Relaxed structures: WSeTe

Biaxial strain was applied to a sheet of WSeTe in its plane. Positive strain is tensile. Only the atoms relaxed in the strained cells.

A sheet of WSeTe, -2.4% biaxial strain in its plane, relaxed in r2SCAN:
6
Lattice="3.3506 0 0 0 5.7824 0 0 0 16.8243" pbc="T T F"
Te 2.513 2.27 6.506
Se 0.838 5.157 6.791
W 2.513 0.341 8.412
W 0.838 3.232 8.412
Se 2.513 2.265 10.034
Te 0.838 5.161 10.319

A sheet of WSeTe, -2.4% biaxial strain in its plane, relaxed in PBEsol:
6
Lattice="3.2974 0 0 0 5.6908 0 0 0 16.8243" pbc="T T F"
Te 2.473 2.235 6.494
Se 0.824 5.074 6.769
W 2.473 0.335 8.408
W 0.824 3.181 8.416
Se 2.473 2.228 10.055
Te 0.824 5.081 10.33

A sheet of WSeTe, -1.2% biaxial strain in its plane, relaxed in r2SCAN:
6
Lattice="3.3918 0 0 0 5.8535 0 0 0 16.8243" pbc="T T F"
Te 2.544 2.298 6.522
Se 0.848 5.22 6.807
W 2.544 0.345 8.413
W 0.848 3.272 8.411
Se 2.544 2.293 10.018
Te 0.848 5.225 10.302

A sheet of WSeTe, -1.2% biaxial strain in its plane, relaxed in PBEsol:
6
Lattice="3.338 0 0 0 5.7608 0 0 0 16.8243" pbc="T T F"
Te 2.503 2.263 6.511
Se 0.834 5.136 6.786
W 2.503 0.339 8.409
W 0.834 3.22 8.415
Se 2.503 2.256 10.038
Te 0.834 5.143 10.313

A sheet of WSeTe, +1.2% biaxial strain in its plane, relaxed in r2SCAN:
6
Lattice="3.4741 0 0 0 5.9957 0 0 0 16.8243" pbc="T T F"
Te 2.606 2.354 6.552
Se 0.869 5.346 6.838
W 2.606 0.353 8.414
W 0.869 3.351 8.41
Se 2.606 2.349 9.987
Te 0.869 5.352 10.272

A sheet of WSeTe, +1.2% biaxial strain in its plane, relaxed in PBEsol:
6
Lattice="3.4191 0 0 0 5.9007 0 0 0 16.8243" pbc="T T F"
Te 2.564 2.318 6.543
Se 0.855 5.261 6.819
W 2.564 0.348 8.41
W 0.855 3.298 8.414
Se 2.564 2.311 10.005
Te 0.855 5.268 10.281

A sheet of WSeTe, +2.4% biaxial strain in its plane, relaxed in r2SCAN:
6
Lattice="3.5153 0 0 0 6.0668 0 0 0 16.8243" pbc="T T F"
Te 2.637 2.383 6.567
Se 0.879 5.409 6.852
W 2.637 0.357 8.414
W 0.879 3.391 8.41
Se 2.637 2.376 9.972
Te 0.879 5.416 10.257

A sheet of WSeTe, +2.4% biaxial strain in its plane, relaxed in PBEsol:
6
Lattice="3.4596 0 0 0 5.9707 0 0 0 16.8243" pbc="T T F"
Te 2.595 2.346 6.558
Se 0.865 5.323 6.835
W 2.595 0.352 8.41
W 0.865 3.337 8.414
Se 2.595 2.338 9.989
Te 0.865 5.331 10.266
